Computed properties of Fe3Co3Mg2C2 (P4mm)

This crystal was built from Fe3Co3Zn2C2 (P4mm; itself made from Co3AlC by substitution) by replacing Zn by Mg.

Structure relaxed by PBEsol in the program VASP. Also run on that structure: r2SCAN (VASP). Relaxed separately: the machine-learned potential PET-OMat-S.

Computing times, on virtual CPUs of a shared server
Method | k-points | One run
PBEsol (VASP) | 8×8×4 | 2.2 min on 4 CPUs
r2SCAN (VASP) | 8×8×4 | 5.2 min on 6 CPUs
PET-OMat-S | n/a | under 1 s on 1 CPU
One run is the wall time to compute the 10-atom cell from scratch, at fixed geometry with those k-points, plus any analysis of its bands, orbitals and charges, which differs between methods.

The density of states is a broadened average over interpolated bands, and can be 20% or more from the value at the Fermi level itself. The formation energy's elemental references include diamond-cubic C. The spins were started parallel, and another order may lie lower.

Property | PBEsol | PET-OMat-S | r2SCAN
Formation energy (eV/atom) | −0.070 | −0.050 | n/a
Spin moment per atom (μB) | 0.51 | n/a | 0.92
Volume per atom (Å³) | 10.58 | 10.90 | n/a
Bulk modulus (GPa) | n/a | 154 | n/a
Density of states at E_F (states/eV per atom) | 0.72 | n/a | 0.69

It has no band gap in PBEsol, and the states at the Fermi level are mainly Fe d and Co d.

At 0 K, PET-OMat-S finds no imaginary vibration in a supercell of 40 atoms.

data_Fe3Co3Mg2C2
_symmetry_space_group_name_H-M 'P4mm'
_symmetry_Int_Tables_number 99
_cell_length_a 3.752
_cell_length_b 3.752
_cell_length_c 7.513
_cell_angle_alpha 90
_cell_angle_beta 90
_cell_angle_gamma 90
loop_
_atom_site_label
_atom_site_fract_x
_atom_site_fract_y
_atom_site_fract_z
C1 0.5 0.5 0.2505
C2 0.5 0.5 0.7512
Fe1 0.5 0.5 0.4999
Fe2 0 0.5 0.7493
Co1 0.5 0.5 0.0017
Co2 0 0.5 0.2497
Mg1 0 0 0.0061
Mg2 0 0 0.4927